Relaxed structures from a DFT study of interstitial Fe in Ga2O3 (C2/m)

They can include metastable forms, forms that only their symmetry keeps from distorting, and reference structures, such as a clean host or a free molecule. Many lattices were held, and may come from another functional.

A supercell with the defect (1 Fe, 36 Ga and 54 O atoms, charge +1, net moment 3 μB), relaxed in r2SCAN:
91
Lattice="0 9.1397 0 7.5287 4.5699 -5.651 -10.8849 0 -5.6579" pbc="T T T"
O -3.718 6.093 -9.97
O -3.667 9.162 -9.93
O -3.665 12.169 -9.928
Ga -2.719 4.568 -9.712
Ga -2.726 7.622 -9.722
Ga -2.642 10.665 -9.637
O 0.58 6.084 -9.176
O -5.945 4.562 -9.118
O -5.943 7.625 -9.118
O 0.229 9.106 -9.111
O -5.935 10.665 -9.104
O 0.231 12.21 -9.11
Fe -1.08 6.132 -8.449
O -2.286 4.627 -7.853
O -2.171 10.663 -7.86
O -2.311 7.569 -7.849
Ga -5.475 4.553 -7.355
Ga -5.473 7.635 -7.354
Ga -5.422 10.666 -7.353
Ga 0.681 9.135 -7.326
Ga 0.682 12.185 -7.326
O -4.439 3.056 -7.054
Ga 0.834 6.093 -7.114
O -4.443 9.135 -7.052
O 1.733 4.526 -6.995
O -4.531 6.093 -7.018
O 1.736 7.657 -6.995
O 1.675 10.66 -7.047
Ga -8.671 1.522 -6.731
Ga -2.543 3.035 -6.684
Ga -8.689 4.567 -6.712
Ga 3.635 4.555 -6.693
Ga -8.69 7.615 -6.71
Ga 3.636 7.627 -6.692
Ga -2.548 9.156 -6.678
Ga 3.584 10.661 -6.672
Ga -2.736 6.092 -6.463
O -6.769 1.524 -6.06
O -0.663 3.07 -6.022
O -6.787 4.571 -6.026
O 5.493 4.563 -6.01
O -6.787 7.612 -6.027
O 5.493 7.62 -6.009
O -0.665 9.114 -6.023
O 5.484 10.663 -5.99
O -0.671 6.093 -5.926
O -8.834 3.043 -5.311
O -2.727 4.565 -5.261
O -8.838 6.092 -5.294
O 3.417 6.092 -5.298
O -2.728 7.618 -5.259
O -8.832 9.143 -5.305
O 3.428 9.149 -5.29
O -2.701 10.663 -5.3
O 3.427 12.176 -5.292
Ga -6.871 3.086 -4.712
Ga -6.873 9.091 -4.709
Ga -0.811 4.574 -4.566
Ga -6.961 6.089 -4.597
Ga 5.277 6.093 -4.613
Ga -0.812 7.61 -4.566
Ga 5.304 9.153 -4.608
Ga -0.813 10.662 -4.608
Ga 5.306 12.175 -4.609
O -4.989 3.06 -4.323
O 1.099 4.577 -4.266
O -5.044 6.089 -4.272
O 1.099 7.607 -4.266
O -4.989 9.119 -4.323
O 1.09 10.662 -4.29
Ga -4.041 1.52 -3.98
Ga 2.089 3.045 -3.99
Ga 2.105 6.092 -3.959
Ga 2.089 9.139 -3.989
Ga -4.052 4.574 -3.933
Ga -4.053 7.605 -3.932
O -1.178 3.042 -3.448
O -1.196 6.092 -3.409
O -1.178 9.143 -3.447
O -3.583 1.521 -2.204
O 2.562 3.051 -2.215
O -3.55 4.581 -2.185
O 2.578 6.091 -2.191
O -3.552 7.6 -2.184
O 2.56 9.132 -2.213
Ga -0.701 3.043 -1.672
Ga -0.7 9.141 -1.671
Ga -0.713 6.092 -1.641
O 0.299 1.522 -1.382
O 0.29 4.567 -1.367
O 0.29 7.616 -1.367

A supercell with the defect (1 Fe, 64 Ga and 96 O atoms, charge +1, net moment 3 μB), relaxed in r2SCAN:
161
Lattice="0 -12.1863 0 10.8849 0 5.6579 -2.7817 -6.0931 11.3065" pbc="T T T"
O -0.309 -7.599 1.376
O -0.289 -4.57 1.387
O -0.31 -1.542 1.375
Ga 0.634 -12.191 1.591
Ga 0.636 -9.136 1.594
Ga 0.707 -6.089 1.673
Ga 0.707 -3.051 1.673
O 3.942 -10.662 2.129
O 3.591 -7.65 2.195
O 3.561 -4.57 2.22
O 3.59 -1.489 2.194
Fe 2.282 -10.672 2.863
O 1.18 -6.109 3.448
O 1.18 -3.031 3.448
O 1.049 -12.128 3.461
O 1.055 -9.2 3.46
Ga 4.041 -7.619 3.978
Ga 4.051 -4.57 3.99
Ga 4.041 -1.522 3.978
Ga 4.196 -10.664 4.199
O 5.095 -12.229 4.319
O 5.094 -9.098 4.319
O 5.036 -6.098 4.271
O 5.036 -3.042 4.27
Ga 0.799 -13.723 4.629
Ga 7 -12.206 4.6
Ga 6.999 -9.12 4.599
Ga 0.8 -7.604 4.628
Ga 6.951 -6.086 4.614
Ga 0.824 -4.57 4.598
Ga 6.951 -3.053 4.614
Ga 0.602 -10.663 4.852
O 2.69 -13.675 5.28
O 8.852 -12.193 5.295
O 8.851 -9.133 5.295
O 2.689 -7.651 5.28
O 8.846 -6.084 5.309
O 2.704 -4.569 5.288
O 8.846 -3.055 5.309
O 2.675 -10.663 5.384
O 6.777 -10.663 6.01
O 6.792 -7.602 6.012
O 0.65 -6.099 6.006
O 6.781 -4.57 6.01
O 0.65 -3.04 6.006
O 6.792 -1.537 6.012
O 0.606 -12.196 6.057
O 0.606 -9.13 6.056
Ga 2.542 -12.179 6.741
Ga 8.633 -10.663 6.7
Ga 2.542 -9.146 6.74
Ga 8.662 -7.599 6.703
Ga 2.544 -6.094 6.688
Ga 8.679 -4.57 6.707
Ga 2.545 -3.044 6.688
Ga 8.662 -1.541 6.704
O -1.696 -13.723 7.039
O 4.458 -12.177 7.043
O -1.691 -10.663 7.037
O 10.527 -10.663 6.99
O 4.458 -9.148 7.043
O -1.696 -7.603 7.038
O 4.449 -6.098 7.019
O -1.683 -4.57 7.029
O 4.45 -3.041 7.019
Ga -0.686 -15.237 7.319
Ga 5.455 -13.708 7.321
Ga 5.454 -7.617 7.321
Ga -0.686 -6.089 7.319
Ga 5.444 -4.57 7.316
Ga -0.737 -12.198 7.375
Ga 5.468 -10.662 7.354
Ga -0.737 -9.127 7.375
O 2.179 -4.569 7.836
O 2.182 -13.711 7.854
O 8.303 -12.198 7.854
O 2.16 -10.662 7.902
O 8.302 -9.128 7.854
O 2.182 -7.614 7.853
O 8.322 -6.086 7.871
O 8.322 -3.054 7.871
O -0.212 -15.225 9.094
O 5.927 -13.705 9.097
O -0.218 -12.184 9.125
O 5.948 -10.662 9.121
O -0.218 -9.141 9.125
O 5.927 -7.619 9.097
O -0.212 -6.099 9.093
O 5.923 -4.569 9.089
Ga 2.678 -13.705 9.623
Ga 8.743 -12.209 9.632
Ga 8.742 -9.117 9.632
Ga 2.679 -7.619 9.622
Ga 8.798 -6.087 9.644
Ga 2.684 -4.569 9.596
Ga 8.798 -3.052 9.644
Ga 2.651 -10.662 9.671
O 3.665 -15.23 9.903
O 9.785 -13.704 9.93
O 3.659 -12.181 9.931
O 9.695 -10.663 9.945
O 3.659 -9.143 9.931
O 9.786 -7.622 9.929
O 3.665 -6.094 9.902
O 9.804 -4.57 9.934
Ga -0.562 -16.755 10.236
Ga 5.575 -15.234 10.254
Ga -0.579 -13.71 10.261
Ga 5.566 -12.188 10.272
Ga -0.579 -10.662 10.287
Ga 5.566 -9.136 10.271
Ga -0.578 -7.615 10.26
Ga 5.575 -6.091 10.254
O 1.341 -16.756 10.9
O 1.334 -13.699 10.93
O 1.334 -7.626 10.929
O 7.463 -15.234 10.951
O 7.447 -12.192 10.968
O 1.314 -10.663 10.975
O 7.447 -9.133 10.968
O 7.463 -6.091 10.95
O 5.408 -4.569 11.648
O -0.722 -15.236 11.659
O 5.409 -13.702 11.656
O -0.735 -12.196 11.677
O 5.392 -10.662 11.675
O -0.735 -9.13 11.677
O 5.409 -7.623 11.656
O -0.722 -6.09 11.658
Ga 1.253 -6.141 12.249
Ga 1.252 -15.185 12.25
Ga 7.29 -4.57 12.346
Ga 7.282 -13.713 12.358
Ga 1.151 -12.181 12.37
Ga 7.275 -10.663 12.365
Ga 1.151 -9.145 12.37
Ga 7.282 -7.612 12.358
O 3.132 -15.207 12.641
O 3.133 -6.119 12.641
O 3.061 -12.185 12.691
O 3.06 -9.14 12.691
Ga 4.078 -16.756 12.968
Ga 4.096 -13.685 12.98
Ga 4.055 -10.662 12.983
Ga 4.096 -7.641 12.98
O 6.92 -15.238 13.513
O 6.938 -12.189 13.526
O 6.937 -9.137 13.525
O 6.92 -6.088 13.513
O 4.517 -16.756 14.754
O 4.555 -13.689 14.755
O 4.526 -10.663 14.758
O 4.556 -7.636 14.755
Ga 7.404 -15.235 15.284
Ga 7.396 -12.185 15.305
Ga 7.396 -9.14 15.305
Ga 7.404 -6.091 15.283
O 8.407 -16.756 15.581
O 8.396 -13.711 15.594
O 8.4 -10.662 15.595
O 8.397 -7.614 15.593

A supercell with the defect (1 Fe, 36 Ga and 54 O atoms, charge +1, net moment 3 μB), relaxed in HSE06:
91
Lattice="0 9.1259 0 7.529 4.563 -5.6313 -10.8985 0 -5.6559" pbc="T T T"
O -3.726 6.084 -9.957
O -3.678 9.15 -9.92
O -3.676 12.148 -9.918
Ga -2.745 4.559 -9.699
Ga -2.749 7.613 -9.704
Ga -2.66 10.649 -9.625
O 0.593 6.08 -9.151
O -5.934 4.555 -9.099
O -5.933 7.615 -9.099
O 0.248 9.095 -9.086
O -5.928 10.648 -9.086
O 0.249 12.194 -9.086
Fe -1.08 6.105 -8.429
O -2.197 10.648 -7.853
O -2.309 4.614 -7.848
O -2.322 7.561 -7.846
Ga -5.475 4.546 -7.339
Ga -5.474 7.625 -7.338
Ga 0.687 9.124 -7.305
Ga -5.424 10.649 -7.338
Ga 0.687 12.168 -7.305
Ga 0.851 6.084 -7.099
O -4.448 3.05 -7.04
O 1.732 4.519 -6.971
O -4.54 6.085 -7.005
O 1.733 7.647 -6.971
O -4.45 9.122 -7.039
O 1.67 10.646 -7.024
Ga -8.685 1.521 -6.722
Ga -2.548 3.03 -6.678
Ga 3.636 4.548 -6.679
Ga -8.702 4.56 -6.706
Ga -8.702 7.607 -6.705
Ga 3.637 7.618 -6.679
Ga -2.55 9.142 -6.676
Ga 3.583 10.646 -6.659
Ga -2.746 6.083 -6.456
O -6.779 1.523 -6.061
O -0.668 3.067 -6.022
O -6.797 4.56 -6.027
O 5.491 4.557 -6.004
O -6.797 7.609 -6.027
O 5.491 7.611 -6.003
O -0.669 9.102 -6.022
O 5.483 10.648 -5.983
O -0.663 6.085 -5.929
O -8.845 3.036 -5.29
O -2.728 4.567 -5.25
O -8.843 6.084 -5.28
O 3.422 6.084 -5.273
O -8.843 9.133 -5.287
O 3.43 9.137 -5.267
O -2.701 10.647 -5.286
O 3.43 12.157 -5.268
O -2.728 7.599 -5.249
Ga -6.872 3.082 -4.705
Ga -6.874 9.082 -4.703
Ga -0.806 4.571 -4.56
Ga -6.967 6.082 -4.587
Ga 5.28 6.085 -4.595
Ga -0.807 7.597 -4.56
Ga 5.306 9.141 -4.592
Ga -0.814 10.647 -4.596
Ga 5.307 12.155 -4.592
O -4.987 3.059 -4.325
O 1.104 4.571 -4.258
O -5.046 6.082 -4.274
O 1.104 7.597 -4.258
O -4.987 9.106 -4.325
O 1.091 10.647 -4.283
Ga -4.051 1.519 -3.983
Ga 2.083 3.041 -3.982
Ga 2.1 6.084 -3.95
Ga 2.083 9.127 -3.981
Ga -4.061 4.57 -3.936
Ga -4.061 7.595 -3.936
O -1.159 3.041 -3.441
O -1.173 6.084 -3.402
O -1.159 9.127 -3.441
O -3.606 1.52 -2.209
O 2.542 3.046 -2.208
O -3.573 4.576 -2.191
O 2.561 6.084 -2.185
O -3.573 7.589 -2.191
O 2.541 9.121 -2.207
Ga -0.693 3.041 -1.668
Ga -0.693 9.128 -1.668
Ga -0.704 6.084 -1.636
O 0.295 1.521 -1.376
O 0.29 4.562 -1.36
O 0.29 7.606 -1.36

A supercell with the defect (1 Fe, 36 Ga and 54 O atoms, charge +1, net moment 3 μB), relaxed in PBEsol:
91
Lattice="0 9.148 0 7.5225 4.574 -5.6366 -10.8866 0 -5.6577" pbc="T T T"
O -3.726 6.098 -9.965
O -3.664 9.169 -9.918
O -3.658 12.193 -9.91
Ga -2.71 4.588 -9.695
Ga -2.728 7.623 -9.726
Ga -2.648 10.679 -9.625
O 0.552 6.078 -9.157
O -5.958 4.567 -9.109
O -5.952 7.635 -9.107
O 0.215 9.11 -9.1
O -5.935 10.678 -9.094
O 0.219 12.214 -9.098
Fe -1.09 6.204 -8.423
O -2.164 10.675 -7.851
O -2.249 4.642 -7.847
O -2.318 7.583 -7.837
Ga -5.47 4.559 -7.351
Ga -5.465 7.643 -7.349
Ga 0.678 9.137 -7.317
Ga -5.414 10.68 -7.345
Ga 0.681 12.192 -7.317
Ga 0.831 6.097 -7.088
O -4.432 3.065 -7.05
O 1.728 4.53 -6.987
O -4.524 6.098 -7.022
O 1.736 7.661 -6.985
O -4.442 9.147 -7.044
O 1.669 10.665 -7.041
Ga -8.666 1.524 -6.74
Ga -2.535 3.041 -6.682
Ga -8.688 4.571 -6.721
Ga 3.633 4.557 -6.686
Ga -8.689 7.623 -6.713
Ga 3.637 7.633 -6.684
Ga -2.548 9.171 -6.667
Ga 3.581 10.669 -6.663
Ga -2.737 6.092 -6.444
O -6.765 1.527 -6.055
O -0.661 3.072 -6.011
O -6.783 4.576 -6.025
O 5.49 4.566 -5.998
O -6.783 7.616 -6.026
O 5.492 7.629 -5.997
O -0.666 9.121 -6.012
O 5.485 10.673 -5.975
O -0.674 6.099 -5.907
O -8.832 3.052 -5.332
O -2.73 4.564 -5.254
O -8.838 6.098 -5.297
O 3.414 6.098 -5.29
O -2.732 7.626 -5.25
O -8.828 9.152 -5.313
O 3.428 9.159 -5.281
O -2.703 10.674 -5.293
O 3.427 12.187 -5.285
Ga -6.877 3.086 -4.714
Ga -6.882 9.093 -4.706
Ga -6.964 6.091 -4.595
Ga 5.273 6.099 -4.598
Ga 5.306 9.163 -4.592
Ga -0.812 10.672 -4.597
Ga 5.312 12.19 -4.596
Ga -0.811 4.578 -4.548
Ga -0.814 7.619 -4.549
O -4.996 3.056 -4.316
O 1.1 4.581 -4.261
O -5.044 6.09 -4.277
O 1.099 7.615 -4.259
O -4.995 9.128 -4.318
O 1.092 10.671 -4.285
Ga -4.046 1.518 -3.976
Ga 2.088 3.049 -3.989
Ga 2.101 6.099 -3.953
Ga 2.086 9.147 -3.984
Ga -4.062 4.572 -3.929
Ga -4.064 7.61 -3.929
O -1.185 3.044 -3.442
O -1.206 6.098 -3.4
O -1.184 9.154 -3.44
O -3.572 1.519 -2.205
O 2.576 3.053 -2.22
O -3.541 4.584 -2.187
O 2.587 6.098 -2.19
O -3.545 7.603 -2.187
O 2.572 9.14 -2.213
Ga -0.694 3.046 -1.671
Ga -0.693 9.15 -1.668
Ga -0.707 6.098 -1.638
O 0.303 1.525 -1.385
O 0.292 4.572 -1.372
O 0.292 7.624 -1.368
